Relaxed structures: GaAl2N3

Films of GaAl2N3 with (100) faces were cut to different thicknesses. Each has the bulk's composition, and bare surfaces. The in-plane lattice was held at the bulk's, and all atoms relaxed.

GaAl2N3 (C2/m), relaxed in r2SCAN+D3(BJ):
{"group": "C2/m", "cell": {"a": 12.59, "b": 2.889, "c": 5.784, "beta": 103.28}, "sites": [["Al", "4i", 0.0005, 0, 0.2525], ["Al", "4i", 0.1659, 0.5, 0.5818], ["Ga", "4i", 0.1667, 0.5, 0.0845], ["N", "2b", 0, 0.5, 0], ["N", "2d", 0, 0.5, 0.5], ["N", "4i", 0.1644, 0, 0.8239], ["N", "4i", 0.1662, 0, 0.3412]]}

The (100) surface of GaAl2N3 (C2/m), 6.2 Å film, relaxed in HSE06:
12
Lattice="5.7951 0 0 0 2.8947 0 0 0 17.1078" pbc="T T F"
Ga 4.346 0 6.51
N 0.042 1.447 6.497
N 2.855 1.447 6.497
Al 1.448 0 6.583
N 1.448 0 8.554
N 4.346 0 8.554
Al 2.904 1.447 8.554
Al 5.788 1.447 8.554
Al 1.448 0 10.524
Ga 4.346 0 10.598
N 0.042 1.447 10.611
N 2.855 1.447 10.611

The (100) surface of GaAl2N3 (C2/m), 6.2 Å film, relaxed in PBEsol:
12
Lattice="5.8125 0 0 0 2.9044 0 0 0 17.1078" pbc="T T F"
Ga 4.359 0 6.5
N 0.042 1.452 6.493
N 2.863 1.452 6.493
Al 1.453 0 6.573
N 1.453 0 8.554
N 4.359 0 8.554
Al 2.914 1.452 8.554
Al 5.804 1.452 8.554
Al 1.453 0 10.535
Ga 4.359 0 10.608
N 0.042 1.452 10.615
N 2.863 1.452 10.615

The (100) surface of GaAl2N3 (C2/m), 6.2 Å film, relaxed in r2SCAN:
12
Lattice="5.8036 0 0 0 2.8989 0 0 0 17.1078" pbc="T T F"
Ga 4.352 0 6.501
N 0.043 1.449 6.497
N 2.858 1.449 6.497
Al 1.451 0 6.576
N 1.451 0 8.554
N 4.352 0 8.554
Al 2.91 1.449 8.554
Al 5.795 1.449 8.554
Al 1.451 0 10.532
Ga 4.352 0 10.606
N 0.043 1.449 10.611
N 2.858 1.449 10.611

The (100) surface of GaAl2N3 (C2/m), 6.2 Å film, relaxed in r2SCAN+D3(BJ):
12
Lattice="5.7793 0 0 0 2.8879 0 0 0 17.1078" pbc="T T F"
Ga 4.334 0 6.5
N 0.043 1.444 6.495
N 2.846 1.444 6.495
Al 1.444 0 6.574
N 1.444 0 8.554
N 4.334 0 8.554
Al 2.898 1.444 8.554
Al 5.771 1.444 8.554
Al 1.444 0 10.534
Ga 4.334 0 10.608
N 0.043 1.444 10.613
N 2.846 1.444 10.613

The (100) surface of GaAl2N3 (C2/m), 12.3 Å film, relaxed in HSE06:
24
Lattice="5.7951 0 0 0 2.8947 0 0 0 23.2648" pbc="T T F"
Ga 4.347 0 6.522
N 0.042 1.447 6.505
N 2.854 1.447 6.508
Al 1.447 0 6.594
N 1.446 0 8.571
N 4.347 0 8.566
Al 0.003 1.447 8.559
Al 2.894 1.447 8.555
Al 1.44 0 10.6
Ga 4.355 0 10.612
N 0.045 1.447 10.603
N 2.85 1.447 10.58
N 1.403 0 12.662
N 4.393 0 12.685
Al 0.008 1.447 12.665
Ga 2.888 1.447 12.653
Al 1.445 0 14.705
Al 4.349 0 14.71
N 0.002 1.447 14.694
N 2.895 1.447 14.698
Al 0.001 1.447 16.671
Ga 2.896 1.447 16.742
N 1.406 0 16.76
N 4.389 0 16.757

The (100) surface of GaAl2N3 (C2/m), 12.3 Å film, relaxed in PBEsol:
24
Lattice="5.8125 0 0 0 2.9044 0 0 0 23.2648" pbc="T T F"
Ga 4.36 0 6.502
N 0.042 1.452 6.491
N 2.863 1.452 6.493
Al 1.451 0 6.573
Al 2.905 1.452 8.544
N 1.451 0 8.561
N 4.36 0 8.557
Al 0.001 1.452 8.55
Al 1.445 0 10.598
Ga 4.367 0 10.61
N 0.046 1.452 10.6
N 2.858 1.452 10.576
N 1.406 0 12.664
N 4.406 0 12.689
Al 0.007 1.452 12.667
Ga 2.898 1.452 12.655
Al 1.451 0 14.714
Al 4.36 0 14.721
N 0.001 1.452 14.704
N 2.904 1.452 14.708
Al 0.001 1.452 16.692
N 1.41 0 16.774
N 4.402 0 16.772
Ga 2.904 1.452 16.763

The (100) surface of GaAl2N3 (C2/m), 12.3 Å film, relaxed in r2SCAN:
24
Lattice="5.8036 0 0 0 2.8989 0 0 0 23.2648" pbc="T T F"
Ga 4.353 0 6.507
N 0.043 1.449 6.498
N 2.858 1.449 6.5
Al 1.449 0 6.58
Al 2.899 1.449 8.548
N 1.448 0 8.563
N 4.354 0 8.56
Al 0.002 1.449 8.554
Al 1.442 0 10.598
Ga 4.361 0 10.61
N 0.046 1.449 10.601
N 2.853 1.449 10.577
N 1.404 0 12.664
N 4.4 0 12.688
Al 0.008 1.449 12.667
Ga 2.893 1.449 12.655
Al 1.448 0 14.711
Al 4.354 0 14.717
N 0.002 1.449 14.702
N 2.9 1.449 14.705
Al 0.001 1.449 16.685
N 1.407 0 16.767
N 4.396 0 16.764
Ga 2.9 1.449 16.758

The (100) surface of GaAl2N3 (C2/m), 12.3 Å film, relaxed in r2SCAN+D3(BJ):
24
Lattice="5.7793 0 0 0 2.8879 0 0 0 23.2648" pbc="T T F"
Ga 4.335 0 6.513
N 0.042 1.444 6.504
N 2.846 1.444 6.506
Al 1.443 0 6.586
N 1.442 0 8.569
N 4.336 0 8.566
Al 0.002 1.444 8.56
Al 2.887 1.444 8.555
Al 1.436 0 10.601
Ga 4.342 0 10.612
N 0.046 1.444 10.604
N 2.842 1.444 10.579
N 1.398 0 12.661
N 4.381 0 12.685
Al 0.008 1.444 12.664
Ga 2.881 1.444 12.652
Al 1.442 0 14.704
Al 4.336 0 14.71
N 0.002 1.444 14.696
N 2.887 1.444 14.699
Al 0.001 1.444 16.679
N 1.402 0 16.761
N 4.377 0 16.759
Ga 2.888 1.444 16.752

The (100) surface of GaAl2N3 (C2/m), 18.5 Å film, relaxed in HSE06:
36
Lattice="5.7951 0 0 0 2.8947 0 0 0 29.4217" pbc="T T F"
Ga 4.347 0 6.533
N 0.041 1.447 6.515
N 2.854 1.447 6.518
Al 1.447 0 6.604
N 1.445 0 8.581
N 4.347 0 8.577
Al 0.003 1.447 8.57
Al 2.893 1.447 8.565
Al 1.44 0 10.61
Ga 4.354 0 10.621
N 0.045 1.447 10.613
N 2.85 1.447 10.59
N 1.402 0 12.672
N 4.392 0 12.693
Al 0.006 1.447 12.675
Ga 2.889 1.447 12.665
Al 1.434 0 14.706
Al 4.359 0 14.716
N 2.897 1.447 14.711
N 5.794 1.447 14.711
N 1.401 0 16.728
N 4.392 0 16.75
Al 5.787 1.447 16.747
Ga 2.905 1.447 16.756
Ga 1.44 0 18.8
Al 4.354 0 18.811
N 2.944 1.447 18.831
N 5.749 1.447 18.809
N 1.447 0 20.845
N 4.348 0 20.841
Al 2.901 1.447 20.857
Al 5.791 1.447 20.852
Al 4.347 0 22.817
Ga 1.447 0 22.889
N 2.94 1.447 22.904
N 5.752 1.447 22.906

The (100) surface of GaAl2N3 (C2/m), 18.5 Å film, relaxed in PBEsol:
36
Lattice="5.8125 0 0 0 2.9044 0 0 0 29.4217" pbc="T T F"
Ga 4.36 0 6.502
N 0.042 1.452 6.491
N 2.863 1.452 6.492
Al 1.451 0 6.573
Al 2.905 1.452 8.543
N 1.451 0 8.56
N 4.36 0 8.556
Al 0.002 1.452 8.55
Al 1.445 0 10.598
Ga 4.367 0 10.61
N 0.046 1.452 10.6
N 2.858 1.452 10.576
N 1.406 0 12.664
N 4.406 0 12.687
Al 0.006 1.452 12.667
Ga 2.899 1.452 12.656
Al 1.44 0 14.704
Al 4.371 0 14.718
N 2.906 1.452 14.711
N 5.812 1.452 14.711
N 1.405 0 16.734
N 4.405 0 16.757
Ga 2.912 1.452 16.765
Al 5.805 1.452 16.754
Ga 1.444 0 18.812
Al 4.366 0 18.824
N 2.953 1.452 18.845
N 5.765 1.452 18.821
N 1.451 0 20.865
N 4.36 0 20.861
Al 2.906 1.452 20.878
Al 5.81 1.452 20.871
Al 4.36 0 22.849
Ga 1.451 0 22.92
N 2.948 1.452 22.929
N 5.769 1.452 22.931

The (100) surface of GaAl2N3 (C2/m), 18.5 Å film, relaxed in r2SCAN:
36
Lattice="5.8036 0 0 0 2.8989 0 0 0 29.4217" pbc="T T F"
Ga 4.353 0 6.51
N 0.042 1.449 6.502
N 2.857 1.449 6.504
Al 1.449 0 6.583
N 1.448 0 8.566
N 4.353 0 8.563
Al 0.002 1.449 8.557
Al 2.899 1.449 8.552
Al 1.442 0 10.601
Ga 4.36 0 10.613
N 0.046 1.449 10.604
N 2.853 1.449 10.581
N 1.403 0 12.667
N 4.4 0 12.689
Al 0.007 1.449 12.67
Ga 2.894 1.449 12.66
Al 1.437 0 14.705
Al 4.365 0 14.716
N 2.901 1.449 14.711
N 5.803 1.449 14.711
N 1.403 0 16.732
N 4.399 0 16.754
Ga 2.908 1.449 16.762
Al 5.796 1.449 16.752
Ga 1.442 0 18.809
Al 4.36 0 18.82
N 2.949 1.449 18.841
N 5.756 1.449 18.817
N 1.449 0 20.858
N 4.354 0 20.856
Al 2.903 1.449 20.87
Al 5.801 1.449 20.865
Al 4.353 0 22.839
Ga 1.449 0 22.911
N 2.945 1.449 22.918
N 5.76 1.449 22.92

The (100) surface of GaAl2N3 (C2/m), 18.5 Å film, relaxed in r2SCAN+D3(BJ):
36
Lattice="5.7793 0 0 0 2.8879 0 0 0 29.4217" pbc="T T F"
Ga 4.335 0 6.526
N 0.042 1.444 6.517
N 2.845 1.444 6.519
Al 1.443 0 6.599
N 1.442 0 8.582
N 4.335 0 8.579
Al 0.002 1.444 8.574
Al 2.887 1.444 8.568
Al 1.436 0 10.614
Ga 4.342 0 10.625
N 0.046 1.444 10.617
N 2.841 1.444 10.593
N 1.398 0 12.673
N 4.381 0 12.696
Al 0.006 1.444 12.676
Ga 2.882 1.444 12.666
Al 1.431 0 14.705
Al 4.347 0 14.716
N 2.889 1.444 14.711
N 5.779 1.444 14.711
N 1.397 0 16.726
N 4.38 0 16.748
Al 5.772 1.444 16.745
Ga 2.896 1.444 16.755
Ga 1.436 0 18.797
Al 4.342 0 18.808
N 2.937 1.444 18.829
N 5.732 1.444 18.805
N 1.443 0 20.843
N 4.336 0 20.84
Al 5.776 1.444 20.848
Al 2.891 1.444 20.854
Al 4.335 0 22.823
Ga 1.443 0 22.896
N 2.932 1.444 22.902
N 5.736 1.444 22.905
